Relaxed structures: Ag4CuNiSn2

Biaxial strain was applied to Ag4CuNiSn2 in the (001) plane. Positive strain is tensile. Indices refer to the conventional cell of the ordered crystal (Pm). The atoms and the rest of the lattice relaxed, so that the only stress is the imposed one.

Ag4CuNiSn2 (Pm), relaxed in PBE (VASP):
{"group": "Pm", "cell": {"a": 5.069, "b": 4.646, "c": 5.96, "beta": 90.05}, "sites": [["Ag", "1a", 0.15, 0, 0.7597], ["Ag", "1a", 0.1831, 0, 0.2467], ["Ag", "1a", 0.6855, 0, 0.4945], ["Ag", "1b", 0.8468, 0.5, 0.2365], ["Cu", "1b", 0.3301, 0.5, 0.9911], ["Ni", "1b", 0.8113, 0.5, 0.7627], ["Sn", "1a", 0.6625, 0, 0.9819], ["Sn", "1b", 0.3306, 0.5, 0.5269]]}

Ag4CuNiSn2 (Pm), -1.2% biaxial strain in the (001) plane, relaxed in PBE (VASP):
{"group": "Pm", "cell": {"a": 5.008, "b": 4.591, "c": 6.073, "beta": 90.06}, "sites": [["Ag", "1a", 0.1526, 0, 0.7611], ["Ag", "1a", 0.1857, 0, 0.2452], ["Ag", "1a", 0.6872, 0, 0.4974], ["Ag", "1b", 0.842, 0.5, 0.2354], ["Cu", "1b", 0.3277, 0.5, 0.9866], ["Ni", "1b", 0.8142, 0.5, 0.7658], ["Sn", "1a", 0.6646, 0, 0.9814], ["Sn", "1b", 0.3261, 0.5, 0.527]]}

Ag4CuNiSn2 (Pm), -2.4% biaxial strain in the (001) plane, relaxed in PBE (VASP):
{"group": "Pm", "cell": {"a": 4.947, "b": 4.535, "c": 6.21, "beta": 90.06}, "sites": [["Ag", "1a", 0.1563, 0, 0.7626], ["Ag", "1a", 0.1891, 0, 0.2431], ["Ag", "1a", 0.6895, 0, 0.5009], ["Ag", "1b", 0.8363, 0.5, 0.2347], ["Cu", "1b", 0.3256, 0.5, 0.982], ["Ni", "1b", 0.8154, 0.5, 0.7691], ["Sn", "1a", 0.6678, 0, 0.981], ["Sn", "1b", 0.3201, 0.5, 0.5266]]}

Ag4CuNiSn2 (Pm), -3.6% biaxial strain in the (001) plane, relaxed in PBE (VASP):
{"group": "Pm", "cell": {"a": 4.886, "b": 4.479, "c": 6.372, "beta": 90.1}, "sites": [["Ag", "1a", 0.1625, 0, 0.2361], ["Ag", "1a", 0.1941, 0, 0.7591], ["Ag", "1a", 0.6928, 0, 0.4949], ["Ag", "1b", 0.8285, 0.5, 0.766], ["Cu", "1b", 0.3236, 0.5, 0.0213], ["Ni", "1b", 0.8148, 0.5, 0.228], ["Sn", "1a", 0.6734, 0, 0.0198], ["Sn", "1b", 0.3104, 0.5, 0.4747]]}

Ag4CuNiSn2 (Pm), -3.6% biaxial strain in the (001) plane, other dimensions held, relaxed in PBE (VASP):
{"group": "Pm", "cell": {"a": 4.886, "b": 4.479, "c": 5.96, "beta": 90.03}, "sites": [["Ag", "1a", 0.1573, 0, 0.7607], ["Ag", "1a", 0.185, 0, 0.2446], ["Ag", "1a", 0.6862, 0, 0.4992], ["Ag", "1b", 0.8356, 0.5, 0.2369], ["Cu", "1b", 0.3276, 0.5, 0.9898], ["Ni", "1b", 0.8182, 0.5, 0.7626], ["Sn", "1a", 0.6672, 0, 0.9825], ["Sn", "1b", 0.323, 0.5, 0.5239]]}
